Relaxed structures: RbScRu2O6

In RbScRu2O6, every Ru atom was replaced by Ti, Nb or Ta. Each began in the structure of RbScRu2O6, and the atoms and the lattice relaxed within its symmetry.

RbScRu2O6 (I-42m), unstable to distortion according to a learned potential, relaxed in PBE (SIESTA):
{"group": "I-42m", "cell": {"a": 5.614, "c": 7.587}, "sites": [["O", "4c", 0, 0.5, 0], ["O", "8i", 0.1801, 0.1801, 0.204], ["Rb", "2b", 0, 0, 0.5], ["Ru", "4d", 0, 0.5, 0.25], ["Sc", "2a", 0, 0, 0]]}

RbScTi2O6 (I-42m), unstable to distortion according to a learned potential, relaxed in PBE (SIESTA):
{"group": "I-42m", "cell": {"a": 5.416, "c": 7.891}, "sites": [["O", "4c", 0, 0.5, 0], ["O", "8i", 0.1831, 0.1831, 0.2087], ["Rb", "2b", 0, 0, 0.5], ["Sc", "2a", 0, 0, 0], ["Ti", "4d", 0, 0.5, 0.25]]}

RbScNb2O6 (I-42m), unstable to distortion according to a learned potential, relaxed in PBE (SIESTA):
{"group": "I-42m", "cell": {"a": 5.597, "c": 8.07}, "sites": [["Nb", "4d", 0, 0.5, 0.25], ["O", "4c", 0, 0.5, 0], ["O", "8i", 0.181, 0.181, 0.2058], ["Rb", "2b", 0, 0, 0.5], ["Sc", "2a", 0, 0, 0]]}

RbScTa2O6 (I-42m), unstable to distortion according to a learned potential, relaxed in r2SCAN (VASP):
{"group": "I-42m", "cell": {"a": 5.557, "c": 8.029}, "sites": [["O", "4c", 0, 0.5, 0], ["O", "8i", 0.1864, 0.1864, 0.2101], ["Rb", "2b", 0, 0, 0.5], ["Sc", "2a", 0, 0, 0], ["Ta", "4d", 0, 0.5, 0.25]]}

RbScTa2O6 (I-42m), unstable to distortion according to a learned potential, relaxed in PBE (SIESTA):
{"group": "I-42m", "cell": {"a": 5.593, "c": 8.064}, "sites": [["O", "4c", 0, 0.5, 0], ["O", "8i", 0.1862, 0.1862, 0.2105], ["Rb", "2b", 0, 0, 0.5], ["Sc", "2a", 0, 0, 0], ["Ta", "4d", 0, 0.5, 0.25]]}

RbScNb2O6 (I-42m), held on the lattice of RbScRu2O6, relaxed in PBEsol (VASP):
{"group": "I-42m", "cell": {"a": 5.528, "c": 7.5}, "sites": [["Nb", "4d", 0, 0.5, 0.25], ["O", "4c", 0, 0.5, 0], ["O", "8i", 0.1841, 0.1841, 0.2073], ["Rb", "2b", 0, 0, 0.5], ["Sc", "2a", 0, 0, 0]]}

RbScNb2O6 (I-42m), held on the lattice of RbScRu2O6, relaxed in PBE (SIESTA):
{"group": "I-42m", "cell": {"a": 5.613, "c": 7.587}, "sites": [["Nb", "4d", 0, 0.5, 0.25], ["O", "4c", 0, 0.5, 0], ["O", "8i", 0.1836, 0.1836, 0.2066], ["Rb", "2b", 0, 0, 0.5], ["Sc", "2a", 0, 0, 0]]}
